Relaxed structures: MgCdZn2O4

One point defect at a time was put into MgCdZn2O4: O vacancy (next to 1 Cd and 3 Zn); Mg vacancy. The perfect cell has 32 atoms. Its lattice was held, and the atoms relaxed.

A neutral O vacancy (next to 1 Cd and 3 Zn) in MgCdZn2O4 (P3m1), 32-atom cell, relaxed in PBEsol (VASP):
{"group": "P3m1", "cell": {"a": 6.632, "c": 10.819}, "sites": [["Cd", "1a", 0, 0, 0.7972], ["Cd", "3d", 0.0017, 0.5008, 0.7506], ["Mg", "1a", 0, 0, 0.2465], ["Mg", "3d", 0.0013, 0.5007, 0.2466], ["O", "1a", 0, 0, 0.4279], ["O", "1c", "2/3", "1/3", 0.1965], ["O", "1c", "2/3", "1/3", 0.6633], ["O", "3d", 0.0043, 0.5022, 0.4306], ["O", "3d", 0.1551, 0.3102, 0.674], ["O", "3d", 0.1654, 0.3309, 0.1895], ["O", "3d", 0.5001, 0.0003, 0.9585], ["Zn", "1c", "2/3", "1/3", 0.0138], ["Zn", "1c", "2/3", "1/3", 0.4834], ["Zn", "3d", 0.164, 0.3279, 0.4926], ["Zn", "3d", 0.1642, 0.3283, 0.0077]]}
